Pb2RuSnO6 (C2/m)

Pb2RuSnO6 was built from Sr2RuSnO6 (C2/m; itself made from SrSnO3 by substitution) by replacing Sr by Pb.

PBEsol: plane-wave DFT (VASP), gave the structure
MACE-MPA-0: machine-learned potential, relaxed for itself
r2SCAN: meta-GGA DFT (VASP), at the PBEsol geometry

Computing times, on virtual CPUs of a shared server
Method | k-points | One run
PBEsol (VASP) | 7×7×7 | 2.7 min on 8 CPUs
r2SCAN (VASP) | 7×7×7 | 24 min on 8 CPUs
MACE-MPA-0 | n/a | under 1 s on 1 CPU
One run is the wall time to compute the 10-atom cell from scratch, at fixed geometry with those k-points, plus any analysis of its bands, orbitals and charges, which differs between methods.

The density of states is a broadened average over interpolated bands, and can be 20% or more from the value at the Fermi level itself. PBEsol often misses the gap of magnetic compounds like this one. The spins were started parallel, and another order may lie lower.

data_Pb2RuSnO6
_symmetry_space_group_name_H-M 'C2/m'
_symmetry_Int_Tables_number 12
_cell_length_a 9.767
_cell_length_b 5.645
_cell_length_c 5.748
_cell_angle_alpha 90
_cell_angle_beta 125.54
_cell_angle_gamma 90
loop_
_atom_site_label
_atom_site_fract_x
_atom_site_fract_y
_atom_site_fract_z
O1 0.0457 0.2453 0.3025
O2 0.7554 0 0.1811
Pb1 0.2518 0 0.2651
Ru1 0 0 0.5
Sn1 0 0.5 0

At 0 K, MACE-MPA-0 finds a vibration that is very soft or unstable.

Property | PBEsol | MACE-MPA-0 | r2SCAN
Formation energy (eV/atom) | −1.233 | −1.289 | n/a
Spin moment per atom (μB) | 0.20 | n/a | 0.20
Volume per atom (Å³) | 12.90 | 13.40 | n/a
Bulk modulus (GPa) | n/a | 136 | n/a
Density of states at E_F (states/eV per atom) | 0.45 | n/a | 0.33

It has no band gap in PBEsol, and the states at the Fermi level are mainly Ru d.